Relaxed structures: ZnO2

In ZnO2, one Zn atom in 16 was replaced by Na, Sc or Zr. All runs used one cell of 48 atoms, in which the atoms and the lattice relaxed.

ZnO2 (Pa-3), relaxed in r2SCAN+D3(BJ)-ATM:
{"group": "Pa-3", "cell": {"a": 4.863}, "sites": [["O", "8c", 0.0879, 0.0879, 0.0879], ["Zn", "4b", 0, 0, 0.5]]}

Na substituting for Zn in ZnO2 (Pa-3), 1 in 16, relaxed in r2SCAN:
{"group": "R-3", "cell": {"a": 13.818, "c": 8.459}, "sites": [["Na", "3a", 0, 0, 0], ["O", "6c", 0, 0, 0.4129], ["O", "18f", 0.0004, 0.5002, 0.587], ["O", "18f", 0.0249, 0.8783, 0.1466], ["O", "18f", 0.0264, 0.3869, 0.1368], ["O", "18f", 0.0307, 0.8097, 0.4745], ["O", "18f", 0.0562, 0.1983, 0.1981], ["Zn", "9e", 0, 0.5, 0], ["Zn", "18f", 0.0001, 0.7505, 0.0001], ["Zn", "18f", 0.0825, 0.1663, 0.6677]]}

Na substituting for Zn in ZnO2 (Pa-3), 1 in 16, relaxed in PBEsol:
{"group": "R-3", "cell": {"a": 13.812, "c": 8.456}, "sites": [["Na", "3a", 0, 0, 0], ["O", "6c", 0, 0, 0.4132], ["O", "18f", 0.0004, 0.5003, 0.5868], ["O", "18f", 0.025, 0.8782, 0.1468], ["O", "18f", 0.0266, 0.387, 0.1366], ["O", "18f", 0.0307, 0.8096, 0.4749], ["O", "18f", 0.0566, 0.1984, 0.1981], ["Zn", "9e", 0, 0.5, 0], ["Zn", "18f", 0.0001, 0.7504, 0.0003], ["Zn", "18f", 0.0824, 0.1664, 0.6677]]}

Na substituting for Zn in ZnO2 (Pa-3), 1 in 16, relaxed in r2SCAN+D3(BJ)-ATM:
{"group": "R-3", "cell": {"a": 13.789, "c": 8.441}, "sites": [["Na", "3a", 0, 0, 0], ["O", "6c", 0, 0, 0.4128], ["O", "18f", 0.0003, 0.5002, 0.5871], ["O", "18f", 0.0249, 0.8785, 0.1465], ["O", "18f", 0.0263, 0.3869, 0.1368], ["O", "18f", 0.0307, 0.8098, 0.4744], ["O", "18f", 0.0561, 0.1983, 0.1981], ["Zn", "9e", 0, 0.5, 0], ["Zn", "18f", 0.0001, 0.7506, 0], ["Zn", "18f", 0.0825, 0.1663, 0.6678]]}

Na substituting for Zn in ZnO2 (Pa-3), 1 in 16, relaxed in HSE06:
{"group": "R-3", "cell": {"a": 13.863, "c": 8.484}, "sites": [["Na", "3a", 0, 0, 0], ["O", "6c", 0, 0, 0.4148], ["O", "18f", 0.0006, 0.5003, 0.5849], ["O", "18f", 0.0262, 0.8789, 0.1474], ["O", "18f", 0.0264, 0.3055, 0.4705], ["O", "18f", 0.03, 0.8083, 0.4751], ["O", "18f", 0.0573, 0.1979, 0.1978], ["Zn", "9e", 0, 0.5, 0], ["Zn", "18f", 0.0001, 0.7505, 0.0002], ["Zn", "18f", 0.0825, 0.1661, 0.6676]]}

Sc substituting for Zn in ZnO2 (Pa-3), 1 in 16, spin-polarized, relaxed in r2SCAN:
{"group": "R-3", "cell": {"a": 13.84, "c": 8.462}, "sites": [["O", "6c", 0, 0, 0.4123], ["O", "18f", 0.0005, 0.5006, 0.5876], ["O", "18f", 0.0216, 0.8848, 0.1386], ["O", "18f", 0.0247, 0.388, 0.139], ["O", "18f", 0.0284, 0.808, 0.4695], ["O", "18f", 0.053, 0.1981, 0.1977], ["Sc", "3a", 0, 0, 0], ["Zn", "9e", 0, 0.5, 0], ["Zn", "18f", 0.0007, 0.2518, 0.001], ["Zn", "18f", 0.0828, 0.9148, 0.6646]]}

Sc substituting for Zn in ZnO2 (Pa-3), 1 in 16, spin-polarized, relaxed in PBEsol:
{"group": "R-3", "cell": {"a": 13.825, "c": 8.454}, "sites": [["O", "6c", 0, 0, 0.4125], ["O", "18f", 0.0005, 0.5006, 0.5874], ["O", "18f", 0.022, 0.8853, 0.1385], ["O", "18f", 0.0248, 0.3881, 0.1391], ["O", "18f", 0.0283, 0.8079, 0.4695], ["O", "18f", 0.0532, 0.1979, 0.1975], ["Sc", "3a", 0, 0, 0], ["Zn", "9e", 0, 0.5, 0], ["Zn", "18f", 0.0007, 0.2517, 0.0011], ["Zn", "18f", 0.0828, 0.9148, 0.6647]]}

Sc substituting for Zn in ZnO2 (Pa-3), 1 in 16, spin-polarized, relaxed in r2SCAN+D3(BJ)-ATM:
{"group": "R-3", "cell": {"a": 13.812, "c": 8.445}, "sites": [["O", "6c", 0, 0, 0.4122], ["O", "18f", 0.0005, 0.5006, 0.5877], ["O", "18f", 0.0215, 0.8847, 0.1387], ["O", "18f", 0.0246, 0.388, 0.139], ["O", "18f", 0.0285, 0.8081, 0.4694], ["O", "18f", 0.053, 0.1982, 0.1978], ["Sc", "3a", 0, 0, 0], ["Zn", "9e", 0, 0.5, 0], ["Zn", "18f", 0.0007, 0.2518, 0.001], ["Zn", "18f", 0.0828, 0.9148, 0.6646]]}

Zr substituting for Zn in ZnO2 (Pa-3), 1 in 16, spin-polarized, relaxed in r2SCAN:
{"group": "R-3", "cell": {"a": 13.881, "c": 8.478}, "sites": [["O", "6c", 0, 0, 0.4124], ["O", "18f", 0.0011, 0.501, 0.5875], ["O", "18f", 0.0183, 0.8838, 0.1384], ["O", "18f", 0.0242, 0.3885, 0.1412], ["O", "18f", 0.0269, 0.8072, 0.4678], ["O", "18f", 0.0513, 0.2016, 0.2006], ["Zn", "9e", 0, 0.5, 0], ["Zn", "18f", 0.0012, 0.2529, 0.0025], ["Zn", "18f", 0.0817, 0.9129, 0.6633], ["Zr", "3a", 0, 0, 0]]}

Zr substituting for Zn in ZnO2 (Pa-3), 1 in 16, spin-polarized, relaxed in PBEsol:
{"group": "R-3", "cell": {"a": 13.861, "c": 8.47}, "sites": [["O", "6c", 0, 0, 0.4126], ["O", "18f", 0.0011, 0.501, 0.5872], ["O", "18f", 0.0188, 0.8843, 0.1386], ["O", "18f", 0.0243, 0.3885, 0.1415], ["O", "18f", 0.0267, 0.8071, 0.4677], ["O", "18f", 0.0516, 0.2015, 0.2006], ["Zn", "9e", 0, 0.5, 0], ["Zn", "18f", 0.0013, 0.2527, 0.0027], ["Zn", "18f", 0.0816, 0.9128, 0.6635], ["Zr", "3a", 0, 0, 0]]}

Zr substituting for Zn in ZnO2 (Pa-3), 1 in 16, spin-polarized, relaxed in r2SCAN+D3(BJ)-ATM:
{"group": "R-3", "cell": {"a": 13.852, "c": 8.461}, "sites": [["O", "6c", 0, 0, 0.4123], ["O", "18f", 0.0011, 0.5011, 0.5876], ["O", "18f", 0.0182, 0.8837, 0.1386], ["O", "18f", 0.0241, 0.3884, 0.1411], ["O", "18f", 0.027, 0.8073, 0.4678], ["O", "18f", 0.0513, 0.2016, 0.2006], ["Zn", "9e", 0, 0.5, 0], ["Zn", "18f", 0.0012, 0.2529, 0.0025], ["Zn", "18f", 0.0818, 0.9129, 0.6632], ["Zr", "3a", 0, 0, 0]]}

Zr substituting for Zn in ZnO2 (Pa-3), 1 in 16, spin-polarized, relaxed in HSE06:
{"group": "R-3", "cell": {"a": 13.897, "c": 8.518}, "sites": [["O", "6c", 0, 0, 0.4146], ["O", "18f", 0.001, 0.5008, 0.5853], ["O", "18f", 0.0235, 0.8873, 0.1418], ["O", "18f", 0.0252, 0.3887, 0.1414], ["O", "18f", 0.0265, 0.8059, 0.4693], ["O", "18f", 0.0534, 0.2002, 0.1993], ["Zn", "9e", 0, 0.5, 0], ["Zn", "18f", 0.0009, 0.2523, 0.0021], ["Zn", "18f", 0.0821, 0.9134, 0.6632], ["Zr", "3a", 0, 0, 0]]}
